Relaxed structures: WMoSe4

Biaxial strain was applied to WMoSe4 in the (0001) plane. Positive strain is tensile. The atoms and the rest of the lattice relaxed, so that the only stress is the imposed one.

WMoSe4 (P-6m2), -2% biaxial strain in the (0001) plane, relaxed in rev-vdW-DF2 (VASP):
{"group": "P-6m2", "cell": {"a": 3.236, "c": 13.184}, "sites": [["Mo", "1e", "2/3", "1/3", 0], ["Se", "2h", "1/3", "2/3", 0.1291], ["Se", "2i", "2/3", "1/3", 0.3701], ["W", "1d", "1/3", "2/3", 0.5]]}

WMoSe4 (P-6m2), -1% biaxial strain in the (0001) plane, relaxed in rev-vdW-DF2 (VASP):
{"group": "P-6m2", "cell": {"a": 3.269, "c": 13.121}, "sites": [["Mo", "1e", "2/3", "1/3", 0], ["Se", "2h", "1/3", "2/3", 0.1287], ["Se", "2i", "2/3", "1/3", 0.3704], ["W", "1d", "1/3", "2/3", 0.5]]}

WMoSe4 (P-6m2), +1% biaxial strain in the (0001) plane, relaxed in rev-vdW-DF2 (VASP):
{"group": "P-6m2", "cell": {"a": 3.335, "c": 12.998}, "sites": [["Mo", "1e", "2/3", "1/3", 0], ["Se", "2h", "1/3", "2/3", 0.1282], ["Se", "2i", "2/3", "1/3", 0.3711], ["W", "1d", "1/3", "2/3", 0.5]]}

WMoSe4 (P-6m2), +2% biaxial strain in the (0001) plane, relaxed in rev-vdW-DF2 (VASP):
{"group": "P-6m2", "cell": {"a": 3.368, "c": 12.939}, "sites": [["Mo", "1e", "2/3", "1/3", 0], ["Se", "2h", "1/3", "2/3", 0.1279], ["Se", "2i", "2/3", "1/3", 0.3715], ["W", "1d", "1/3", "2/3", 0.5]]}

WMoSe4 (P-6m2), +2% biaxial strain in the (0001) plane, other dimensions held, relaxed in rev-vdW-DF2 (VASP):
{"group": "P-6m2", "cell": {"a": 3.368, "c": 13.063}, "sites": [["Mo", "1e", "2/3", "1/3", 0], ["Se", "2h", "1/3", "2/3", 0.1268], ["Se", "2i", "2/3", "1/3", 0.3726], ["W", "1d", "1/3", "2/3", 0.5]]}
